Computed properties of Hf2InGe (P4/mmm)

Hf2InGe was modelled from Ti2InGa (P4/mmm) by replacing Ga by Ge, then replacing Ti by Hf.

The geometry is from PBEsol (VASP, 500 eV cutoff) under symmetry constraints. Values from the machine-learned potential PET-OMat-S and r2SCAN (VASP) follow a separate relaxation.

Computing times, on virtual CPUs of a shared AMD EPYC server
Method | k-points | One run
PBEsol (VASP) | 13×13×5 | 95 s on 1 CPU
r2SCAN (VASP) | 13×13×5 | 2.4 min on 2 CPUs
MS1 (VASP) | 13×13×5 | 2.4 min on 2 CPUs
RPA@PBEsol (VASP) | n/a | 52 min on 16 CPUs
PET-OMat-S | n/a | 1 s on 1 CPU
One run is the wall time to compute the 4-atom cell from scratch, at fixed geometry with those k-points, plus any analysis of its bands, orbitals and charges, which differs between methods. The RPA's time for a cell covers about twenty starts of its program, on the primitive cell and several k-meshes, which count as one run.

A machine-learned potential finds that this structure, once disturbed, distorts and gains at least 11 meV per atom. Optical values are for the mean permittivity over polarisations, from direct transitions, broadened by 0.1 eV or more, and lack excitons, local fields and phonons. They have a k-mesh of their own (28×28×10), which can leave them a few per cent off. Free electrons have Gaussian fillings of 0.2 eV here, and an assumed damping of 0.1 eV. In tests on known metals, the reflectance of orange or red light was typically 5 points off, but up to 30 in coloured ones such as copper and gold. In tests on known crystals, the index and extinction at 193 nm were typically 0.1 off, and at times 0.6. The Fermi velocity is from interpolated bands, which at times puts it 10 to 20% too low. The density of states is a broadened average over interpolated bands, and can be 20% or more from the value at the Fermi level itself.

The crystal is tetragonal (P4/mmm). Its primitive cell in POSCAR format:
Hf2InGe
1.0
3.0656 0 0
0 3.0656 0
0 0 8.2018
Hf Ge In
2 1 1
Direct
0 0 0.2736
0 0 0.7264
0.5 0.5 0.5
0.5 0.5 0

Property | Method and value
Formation energy (eV/atom) | PBEsol gives −0.364, PET-OMat-S gives −0.288, r2SCAN gives −0.335
Volume per atom (Å³) | PBEsol gives 19.27, PET-OMat-S gives 20.19, r2SCAN gives 19.69
Reflectance at 589 nm (%) | PBEsol gives 65.6, r2SCAN gives 63.4
Refractive index at 589 nm | PBEsol gives 3.00, r2SCAN gives 3.30
Extinction coefficient at 193 nm | PBEsol gives 2.67, r2SCAN gives 2.46
Density of states at E_F (states/eV per atom) | PBEsol gives 0.39, r2SCAN gives 0.33
Mean Fermi velocity (10⁵ m/s) | PBEsol gives 5.6, r2SCAN gives 6.1

It has no band gap in PBEsol, and the states at the Fermi level are mainly Hf d.

At 0 K, PET-OMat-S finds almost no stiffness against one strain. The RPA's numerical error is about 5 meV per atom in a crystal with a clear gap and 15 in one without (40 in a magnetic metal), or at times three times that, so it doesn't resolve smaller differences. In RPA@PBEsol (VASP), at the PBEsol geometry and so with some strain energy, this crystal's formation energy from the elements is −0.294 eV/atom.